Relaxed structures: V3W

One point defect at a time was put into V3W: V vacancy (next to 8 V); W vacancy; V-on-W antisite. The perfect cell has 32 atoms. Its lattice was held, and the atoms relaxed.

V3W (Fm-3m), relaxed in r2SCAN:
{"group": "Fm-3m", "cell": {"a": 6.058}, "sites": [["V", "4a", 0, 0, 0], ["V", "8c", 0.25, 0.25, 0.25], ["W", "4b", 0, 0, 0.5]]}

V3W (Fm-3m), relaxed in r2SCAN+SOC:
{"group": "Fm-3m", "cell": {"a": 6.055}, "sites": [["V", "4a", 0, 0, 0], ["V", "8c", 0.25, 0.25, 0.25], ["W", "4b", 0, 0, 0.5]]}

A neutral V vacancy (next to 8 V) in V3W (Fm-3m), 32-atom cell, relaxed in r2SCAN:
{"group": "Fm-3m", "cell": {"a": 12.116}, "sites": [["V", "4b", 0, 0, 0.5], ["V", "24d", 0, 0.25, 0.25], ["V", "32f", 0.1229, 0.1229, 0.1229], ["V", "32f", 0.1263, 0.1263, 0.3737], ["W", "8c", 0.25, 0.25, 0.25], ["W", "24e", 0, 0, 0.2521]]}

A neutral V vacancy (next to 8 V) in V3W (Fm-3m), 32-atom cell, relaxed in PBEsol:
{"group": "Fm-3m", "cell": {"a": 12.031}, "sites": [["V", "4b", 0, 0, 0.5], ["V", "24d", 0, 0.25, 0.25], ["V", "32f", 0.1231, 0.1231, 0.1231], ["V", "32f", 0.1261, 0.1261, 0.3739], ["W", "8c", 0.25, 0.25, 0.25], ["W", "24e", 0, 0, 0.2518]]}

A neutral V vacancy (next to 8 V) in V3W (Fm-3m), 32-atom cell, relaxed in r2SCAN+SOC:
{"group": "Fm-3m", "cell": {"a": 12.11}, "sites": [["V", "4b", 0, 0, 0.5], ["V", "24d", 0, 0.25, 0.25], ["V", "32f", 0.1227, 0.1227, 0.1227], ["V", "32f", 0.1263, 0.1263, 0.3737], ["W", "8c", 0.25, 0.25, 0.25], ["W", "24e", 0, 0, 0.2523]]}

A neutral W vacancy in V3W (Fm-3m), 32-atom cell, relaxed in r2SCAN:
{"group": "Fm-3m", "cell": {"a": 12.116}, "sites": [["V", "8c", 0.25, 0.25, 0.25], ["V", "24e", 0, 0, 0.2435], ["V", "32f", 0.1183, 0.1183, 0.3817], ["V", "32f", 0.1275, 0.1275, 0.1275], ["W", "4a", 0, 0, 0], ["W", "24d", 0, 0.25, 0.25]]}

A neutral W vacancy in V3W (Fm-3m), 32-atom cell, relaxed in PBEsol:
{"group": "Fm-3m", "cell": {"a": 12.031}, "sites": [["V", "8c", 0.25, 0.25, 0.25], ["V", "24e", 0, 0, 0.2449], ["V", "32f", 0.1191, 0.1191, 0.3809], ["V", "32f", 0.1272, 0.1272, 0.1272], ["W", "4a", 0, 0, 0], ["W", "24d", 0, 0.25, 0.25]]}

A neutral W vacancy in V3W (Fm-3m), 32-atom cell, relaxed in r2SCAN+SOC:
{"group": "Fm-3m", "cell": {"a": 12.11}, "sites": [["V", "8c", 0.25, 0.25, 0.25], ["V", "24e", 0, 0, 0.2434], ["V", "32f", 0.1182, 0.1182, 0.3818], ["V", "32f", 0.1275, 0.1275, 0.1275], ["W", "4a", 0, 0, 0], ["W", "24d", 0, 0.25, 0.25]]}

A neutral V-on-W antisite in V3W (Fm-3m), 32-atom cell, relaxed in r2SCAN:
{"group": "Fm-3m", "cell": {"a": 12.116}, "sites": [["V", "4b", 0, 0, 0.5], ["V", "8c", 0.25, 0.25, 0.25], ["V", "24e", 0, 0, 0.253], ["V", "32f", 0.124, 0.124, 0.376], ["V", "32f", 0.1253, 0.1253, 0.1253], ["W", "4a", 0, 0, 0], ["W", "24d", 0, 0.25, 0.25]]}

A neutral V-on-W antisite in V3W (Fm-3m), 32-atom cell, relaxed in PBEsol:
{"group": "Fm-3m", "cell": {"a": 12.031}, "sites": [["V", "4b", 0, 0, 0.5], ["V", "8c", 0.25, 0.25, 0.25], ["V", "24e", 0, 0, 0.2525], ["V", "32f", 0.1239, 0.1239, 0.3761], ["V", "32f", 0.1253, 0.1253, 0.1253], ["W", "4a", 0, 0, 0], ["W", "24d", 0, 0.25, 0.25]]}

A neutral V-on-W antisite in V3W (Fm-3m), 32-atom cell, relaxed in r2SCAN+SOC:
{"group": "Fm-3m", "cell": {"a": 12.11}, "sites": [["V", "4b", 0, 0, 0.5], ["V", "8c", 0.25, 0.25, 0.25], ["V", "24e", 0, 0, 0.2528], ["V", "32f", 0.124, 0.124, 0.376], ["V", "32f", 0.1253, 0.1253, 0.1253], ["W", "4a", 0, 0, 0], ["W", "24d", 0, 0.25, 0.25]]}
